Relaxed structures: Hf3ZrO8

One point defect at a time was put into Hf3ZrO8: O vacancy (site 1 of 8); Hf vacancy (site 1 of 3); H interstitial. The perfect cell has 36 atoms. Its lattice was held, and the atoms relaxed.

A neutral O vacancy (site 1 of 8) in Hf3ZrO8 (P1), 36-atom cell, relaxed in PBEsol (VASP):
35
Lattice="-5.0943 5.1753 0.0101 -0.8671 -5.1683 5.1823 4.2162 5.1713 5.1802" pbc="T T T"
Zr -3.875 5.391 1.103
Hf -1.673 2.808 1.517
O 0.039 1.733 1.817
O -3.209 3.904 2.498
O -2.716 1.261 2.716
O -2.731 6.426 2.712
O -0.9 -1.677 3.395
O -0.939 3.409 3.443
Hf 0.779 2.35 3.686
Hf -4.299 2.369 3.68
Hf -2.102 -0.213 4.115
Hf -2.116 4.946 4.11
O -0.387 6.021 4.342
O -5.483 0.88 4.378
O -3.648 -1.341 5.077
O -3.658 3.814 5.083
O 1.425 3.831 5.074
O -3.161 1.33 5.29
O 1.876 1.348 5.261
O 1.926 6.511 5.285
O -1.374 -0.833 5.982
O 3.712 4.312 5.982
O -1.399 4.352 6.009
Zr 0.351 0.221 6.273
Zr 0.348 5.396 6.267
Hf -2.539 2.809 6.7
Hf 2.539 2.81 6.699
O -0.795 1.767 6.934
O -0.818 6.932 6.962
O 1.007 -1.28 7.684
O 0.993 3.912 7.676
O 1.516 1.271 7.893
O -1.78 3.452 8.589
Hf -0.069 2.368 8.851
Hf 2.122 -0.23 9.279

A neutral H interstitial in Hf3ZrO8 (P1), 36-atom cell, relaxed in PBEsol (VASP):
37
Lattice="-5.0943 5.1753 0.0101 -0.8671 -5.1683 5.1823 4.2162 5.1713 5.1802" pbc="T T T"
Zr -3.869 5.384 1.116
Hf -1.668 2.824 1.559
O 0.085 1.797 1.77
O -3.237 3.916 2.542
O -2.725 1.264 2.722
O -2.697 6.437 2.735
O -0.961 -1.761 3.466
O -0.933 3.44 3.46
Hf -4.315 2.365 3.684
Hf 0.787 2.372 3.687
Hf -2.101 -0.211 4.135
H -1.393 7.615 4.057
Hf -2.124 4.939 4.15
O -5.438 0.764 4.317
O -0.359 0.833 4.358
O -0.386 6.038 4.379
O -3.652 -1.362 5.115
O -3.688 3.822 5.102
O 1.39 3.838 5.107
O -3.159 1.338 5.285
O 1.949 1.368 5.286
O 1.978 6.505 5.294
O 3.67 4.374 6.048
O -1.399 -0.795 6.052
O -1.432 4.358 6.1
Zr 0.36 0.227 6.291
Zr 0.336 5.408 6.306
Hf -2.566 2.767 6.666
Hf 2.531 2.834 6.727
O -0.786 1.8 6.994
O -0.805 6.991 6.95
O 1.067 -1.258 7.715
O 0.953 3.917 7.735
O 1.557 1.262 7.888
O -1.878 3.258 8.796
Hf 0.058 2.33 8.883
Hf 2.068 -0.169 9.346
